BAl3AsSb3 (R3m)

This crystal was derived from GaAl3AsSb3 (R3m; itself made from AlSb by substitution) by replacing Ga by B.

The geometry is from PBE (VASP, 520 eV cutoff) under symmetry constraints. Values from the machine-learned potential SevenNet-l3i5 follow a separate relaxation.

Computing times, on virtual CPUs of a shared server
Method | k-points | One run
PBE (VASP) | 10×10×10 | 4.2 min on 1 CPU
r2SCAN+D3(BJ) (VASP) | 10×10×10 | 5.8 min on 2 CPUs
SevenNet-l3i5 | n/a | under 1 s on 1 CPU
One run is the wall time to compute the 8-atom cell from scratch, at fixed geometry with those k-points, plus any analysis of its bands, orbitals and charges, which differs between methods.

The density of states is a broadened average over interpolated bands, and can be 20% or more from the value at the Fermi level itself. The orbitals' densities at the program's own Fermi level add up to more than the PBE density of states. Two such values in three are over 10% too low, and some by half.

The crystal is trigonal (R3m). Its primitive cell in POSCAR format:
BAl3AsSb3
1.0
4.147 0 0
2.0735 3.5914 0
-2.0735 1.1971 13.7469
Al B As Sb
3 1 1 3
Direct
0.0064 0.9968 0.0096
0.4922 0.7539 0.7383
0.0004 0.4998 0.5006
0.5044 0.2478 0.2566
0.1207 0.4396 0.6811
0.6223 0.6888 0.9335
0.6162 0.1919 0.4243
0.1374 0.9313 0.206

Property | PBE | SevenNet-l3i5
Formation energy (eV/atom) | 0.020 | −0.013
Volume per atom (Å³) | 25.59 | 25.67
Bulk modulus (GPa) | n/a | 59
Density of states at E_F (states/eV per atom) | 0.02 | n/a

It has no band gap in PBE, and the states at the Fermi level are mainly Sb p.

At 0 K, SevenNet-l3i5 finds no imaginary vibration in a supercell of 32 atoms.